Relaxed structures: W3MoSe4Te4

Shear strain was applied to W3MoSe4Te4 between [001] and [010]. The strain is the decrease of the right angle between them, in hundredths of a radian. Indices refer to the conventional cell of the ordered crystal (Pm). Only the atoms relaxed in the strained cells.

W3MoSe4Te4 (Pm), +1.2% shear strain between [001] and [010], relaxed in r2SCAN+rVV10:
12
Lattice="-0.7341 -0.0043 -6.0534 0.0207 3.3819 0 14.3391 0.0843 -0.0124" pbc="T T T"
Mo 6.311 1.733 -5.652
Se 0.576 1.674 -5.169
Se 4.64 0.052 -4.817
Te 8.664 1.724 -4.285
Te 12.168 0.085 -3.907
W 6.743 0.043 -3.43
W 14.021 1.769 -2.655
Te 1.757 3.364 -2.28
Te 5.266 1.741 -1.765
Se 8.242 3.42 -1.22
Se 12.287 1.782 -0.82
W 14.12 3.462 -0.405

W3MoSe4Te4 (Pm), +1.2% shear strain between [001] and [010], relaxed in rVV10:
12
Lattice="-0.7465 -0.0044 -6.1422 0.0206 3.4412 0 14.2429 0.0858 0.0284" pbc="T T T"
Mo 6.242 1.753 -5.712
Se 0.594 1.714 -5.252
Se 4.539 0.042 -4.868
Te 8.635 1.745 -4.332
Te 12.049 0.095 -3.914
W 6.705 3.475 -3.464
W -0.308 1.725 -2.678
Te 1.798 3.434 -2.31
Te 5.19 1.761 -1.771
Se 8.211 3.47 -1.216
Se 12.155 1.824 -0.798
W 14.001 0.092 -0.372

W3MoSe4Te4 (Pm), +2.4% shear strain between [001] and [010], relaxed in r2SCAN+rVV10:
12
Lattice="-0.7341 -0.0087 -6.0534 0.0414 3.3819 0 14.3391 0.1685 -0.0124" pbc="T T T"
Mo 6.321 1.765 -5.65
Se 0.587 1.667 -5.171
Se 4.639 0.094 -4.815
Te 8.673 1.747 -4.284
Te 12.17 0.179 -3.909
W 6.783 3.458 -3.428
W 14.032 1.857 -2.657
Te 1.778 3.356 -2.282
Te 5.276 1.781 -1.762
Se 8.262 3.448 -1.218
Se 12.299 1.883 -0.822
W 14.101 0.169 -0.407

W3MoSe4Te4 (Pm), +2.4% shear strain between [001] and [010], relaxed in rVV10:
12
Lattice="-0.7465 -0.0088 -6.1422 0.0412 3.4412 0.0001 14.2429 0.1715 0.0284" pbc="T T T"
Mo 6.25 1.792 -5.721
Se 0.606 1.7 -5.242
Se 4.537 0.092 -4.877
Te 8.643 1.776 -4.342
Te 12.05 0.184 -3.904
W 6.724 3.515 -3.475
W -0.296 1.722 -2.668
Te 1.82 3.42 -2.301
Te 5.2 1.807 -1.781
Se 8.23 3.506 -1.226
Se 12.168 1.919 -0.788
W 14.003 0.175 -0.362

W3MoSe4Te4 (Pm), +3.6% shear strain between [001] and [010], relaxed in r2SCAN+rVV10:
12
Lattice="-0.7341 -0.013 -6.0534 0.0621 3.3819 -0.0001 14.3391 0.2528 -0.0124" pbc="T T T"
Mo 6.33 1.805 -5.658
Se 0.598 1.652 -5.163
Se 4.638 0.144 -4.823
Te 8.681 1.778 -4.292
Te 12.172 0.265 -3.9
W 6.803 3.499 -3.437
W 14.044 1.937 -2.648
Te 1.799 3.34 -2.275
Te 5.287 1.83 -1.77
Se 8.281 3.485 -1.227
Se 12.31 1.976 -0.813
W 14.102 0.25 -0.399

W3MoSe4Te4 (Pm), +3.6% shear strain between [001] and [010], relaxed in rVV10:
12
Lattice="-0.7465 -0.0133 -6.1422 0.0617 3.4412 0.0001 14.2429 0.2573 0.0284" pbc="T T T"
Mo 6.26 1.831 -5.712
Se 0.615 1.688 -5.25
Se 4.538 0.14 -4.868
Te 8.653 1.806 -4.335
Te 12.052 0.273 -3.913
W 6.745 3.555 -3.466
W -0.287 1.72 -2.676
Te 1.839 3.406 -2.31
Te 5.212 1.853 -1.771
Se 8.251 3.541 -1.218
Se 12.177 2.015 -0.795
W 14.002 0.26 -0.371
